Computed properties of Pb2ZnSn3S6 (C2/m)

Pb2ZnSn3S6 was built from Pb2CdSn3S6 (C2/m; itself made from PbSnS2 by substitution) by replacing Cd by Zn.

Method
The geometry is from PBEsol (our DFT code, 420 eV cutoff) under symmetry constraints. Values from the hybrid HSE06 (our DFT code) follow a separate relaxation.

Computing times, on virtual CPUs of a shared AMD EPYC server
Method | k-points | One run
PBEsol (our DFT code) | 6×3×6 | 63 s on 1 CPU
HSEsol (our DFT code) | 4×2×4 | 57 s on 2 CPUs
HSE06 (our DFT code) | 4×2×4 | 47 s on 2 CPUs
One run is the wall time to compute the 12-atom cell from scratch, at fixed geometry with those k-points, plus any analysis of its bands, orbitals and charges, which differs between methods. Semilocal runs correct the energies, forces and stresses of HSEsol (our DFT code) and HSE06 (our DFT code) for a coarse k-mesh, and a single run's time leaves them out.

A machine-learned potential finds that this structure, once disturbed, distorts and gains at least 24 meV per atom. Spin-orbit coupling is left out of the properties listed below, though the crystal holds Pb. The formation energy's elemental references include the S8 molecule. The HSE06 k-mesh is coarse, which can put its gap about 0.05 eV off.

Structure
The crystal is monoclinic (C2/m). Its primitive cell in extended XYZ format, in Å:
12
Lattice="0 4.0688 0 -2.2531 0 7.8142 8.9094 -2.0344 -0.4107" pbc="T T T"
S -0.424 2.034 2.038
S 2.691 0 0.865
S 3.965 2.034 6.538
S 7.081 0 5.365
S 1.054 0 4.529
S 5.602 2.034 2.875
Zn -1.127 0 3.907
Sn 4.531 0 4.696
Sn 2.125 2.034 2.707
Sn 0 0 0
Pb 0.96 2.034 6.483
Pb 5.696 0 0.92

Properties
Property | Method and value
Band gap (eV) | PBEsol gives 0.22, HSE06 gives 0.83
Formation energy (eV/atom) | PBEsol gives −0.494, HSE06 gives −0.468
Volume per atom (Å³) | PBEsol gives 23.29, HSE06 gives 24.60
Bulk modulus (GPa) | PBEsol gives 43

The PBEsol gap is so narrow that the bands may be crossed or inverted. Local-orbital optB88-vdW in the program CP2K disagrees on the formation energy, giving −0.643 eV/atom. The machine-learned potential SevenNet-l3i5 disagrees on the bulk modulus, giving 23 GPa. r2SCAN in our DFT code has no result, as its relaxation didn't settle in 14 steps. r2SCAN in the program VASP has no result, as its relaxation didn't settle in 14 steps.

Stability
At 0 K, PBEsol finds it unstable, with imaginary vibration at the zone centre (down to 97i cm⁻¹).